Relaxed structures: NbSnS4

One point defect at a time was put into NbSnS4: Sn-on-S antisite (next to 2 Nb and 1 Sn); Sn vacancy. The perfect cell has 24 atoms. Its lattice was held, and the atoms relaxed.

NbSnS4 (P2/m), relaxed in optB88-vdW (CP2K):
{"group": "P2/m", "cell": {"a": 5.663, "b": 3.598, "c": 6.576, "beta": 90.7}, "sites": [["Nb", "1a", 0, 0, 0], ["S", "2m", 0.2567, 0, 0.3062], ["S", "2n", 0.2524, 0.5, 0.8499], ["Sn", "1f", 0, 0.5, 0.5]]}

A neutral Sn-on-S antisite (next to 2 Nb and 1 Sn) in NbSnS4 (P2/m), 24-atom cell, relaxed in PBE+D3(BJ) (VASP):
24
Lattice="-5.5569 0 -6.4072 5.6233 0 -6.477 -5.5901 -7.0144 0.0349" pbc="T T T"
Nb -5.42 -6.873 -12.794
S -1.534 -1.51 -11.828
S -3.985 -3.505 -10.954
S 1.605 -0.003 -10.989
Sn 0.12 -1.715 -9.69
Sn -5.351 -5.261 -9.379
S -1.503 -3.556 -8.412
S -1.449 -0.004 -8.413
S -4.186 -1.787 -7.385
S 1.404 -1.721 -7.42
Sn -3.118 -5.261 -7.181
Nb 0.137 -3.649 -6.387
Nb -5.893 -3.115 -6.356
Nb -0.302 -0.392 -6.391
S -6.966 -5.261 -5.589
S -1.567 -1.998 -5.386
S -1.333 -5.261 -5.219
S -4.238 -6.955 -4.592
S -4.238 -3.566 -4.592
Sn -5.742 -5.261 -3.331
Sn 0.086 -1.792 -3.248
S -1.482 -3.503 -1.971
S -7.126 -6.965 -1.934
S -4.171 -5.261 -1.195

A neutral Sn-on-S antisite (next to 2 Nb and 1 Sn) in NbSnS4 (P2/m), 24-atom cell, relaxed in optB88-vdW (CP2K):
24
Lattice="-5.6263 0 -6.5377 5.6989 0 -6.6136 -5.6626 -7.1963 0.038" pbc="T T T"
Nb -5.447 -7.044 -13.042
S -1.513 -1.532 -12.084
S -4.018 -7.145 -11.221
S -4.018 -3.649 -11.221
Sn 0.21 -1.733 -9.903
Sn -5.702 -5.397 -9.537
S -1.485 -3.65 -8.58
S -1.523 -0.067 -8.507
Sn -3.133 -5.397 -7.518
S -4.262 -1.852 -7.473
S 1.4 -1.746 -7.511
Nb 0.18 -3.751 -6.504
Nb -5.977 -3.181 -6.455
Nb -0.314 -0.417 -6.493
S -7.012 -5.397 -5.715
S -1.549 -2.066 -5.508
S -1.344 -5.397 -5.424
S -4.299 -7.138 -4.693
S -4.299 -3.656 -4.693
Sn -5.797 -5.397 -3.413
Sn 0.173 -1.865 -3.327
S -7.184 -7.145 -1.966
S -1.559 -3.531 -1.932
S -4.237 -5.397 -1.176

A neutral Sn vacancy in NbSnS4 (P2/m), 24-atom cell, relaxed in PBE+D3(BJ) (VASP):
23
Lattice="-5.5569 0 -6.4072 5.6233 0 -6.477 -5.5901 -7.0144 0.0349" pbc="T T T"
Nb -5.47 -6.848 -12.64
S -1.352 -1.778 -11.908
S -4.13 -3.617 -10.816
S -4.155 -6.929 -10.75
Sn 0.015 -1.714 -9.652
S -6.972 -6.92 -8.48
S -1.349 -3.52 -8.485
S -4.035 -1.762 -7.37
S 1.399 -1.783 -7.376
S -4.072 -5.258 -7.276
Nb -5.614 -6.847 -6.612
Nb -5.531 -3.412 -6.623
Nb -0.079 -3.403 -6.184
S -1.493 -5.276 -5.571
S -6.975 -5.291 -5.411
S -1.511 -1.747 -5.424
S 1.408 -0.077 -4.36
S -4.206 -3.505 -4.316
Sn -5.578 -5.324 -3.171
Sn 0.055 -1.878 -3.192
S -1.377 -0.104 -2.074
S -1.44 -3.584 -1.994
S -4.184 -5.293 -0.93
